Crystal record: Pt4Ni3PdAu4Al4 (I4mm)

This crystal was derived from PtPdAgGa (P4mm) by replacing Ag by Au, then replacing 75% of the Pd by Ni in an ordered pattern, then replacing Ga by Al.

Method
r2SCAN: meta-GGA DFT (our DFT code), gave the structure
HSE06: hybrid DFT (our DFT code), relaxed for itself
PET-OMat-S: machine-learned potential, relaxed for itself

Computing times, on virtual CPUs of a shared AMD EPYC server
Method | k-points | One run
r2SCAN (our DFT code) | 6×6×6 | 2.9 min on 1 CPU
r2SCAN (VASP) | 6×6×6 | not given
r2SCAN (our DFT code, second run) | 6×6×6 | 1.7 min on 1 CPU
HSE06 (our DFT code) | 6×6×6 | 77 s on 12 CPUs
PET-OMat-S | n/a | under 1 s on 1 CPU
One run is the wall time to compute the 16-atom cell from scratch, at fixed geometry with those k-points, plus any analysis of its bands, orbitals and charges, which differs between methods.

The properties listed below are for a state with no moment on Ni. HSE06 tends to make a metal's bands too wide and its moments too large, so a GGA is often nearer to measurement. The density of states is a broadened average over interpolated bands, and can be 20% or more from the value at the Fermi level itself.

Structure
data_Pt4Ni3PdAu4Al4
_symmetry_space_group_name_H-M 'I4mm'
_symmetry_Int_Tables_number 107
_cell_length_a 5.739
_cell_length_b 5.739
_cell_length_c 13.973
_cell_angle_alpha 90
_cell_angle_beta 90
_cell_angle_gamma 90
loop_
_atom_site_label
_atom_site_fract_x
_atom_site_fract_y
_atom_site_fract_z
Al1 0.2449 0.2449 0.1035
Ni1 0 0 0.9983
Ni2 0 0.5 0.4992
Pd1 0 0 0.5021
Au1 0.2535 0.2535 0.3684
Pt1 0 0 0.2194
Pt2 0 0.5 0.2153
Pt3 0 0 0.7153

Properties
Property | Method and value
Formation energy (eV/atom) | r2SCAN gives −0.513, HSE06 gives −0.584, PET-OMat-S gives −0.502
Volume per atom (Å³) | r2SCAN gives 14.38, HSE06 gives 14.35, PET-OMat-S gives 14.72
Bulk modulus (GPa) | PET-OMat-S gives 163
Density of states within 0.4 eV of E_F (states/eV per atom) | r2SCAN gives 0.34, HSE06 gives 0.25

It has no band gap in r2SCAN. It has none in HSE06 either.

Stability
At 0 K, PET-OMat-S finds no imaginary vibration in a supercell of 64 atoms.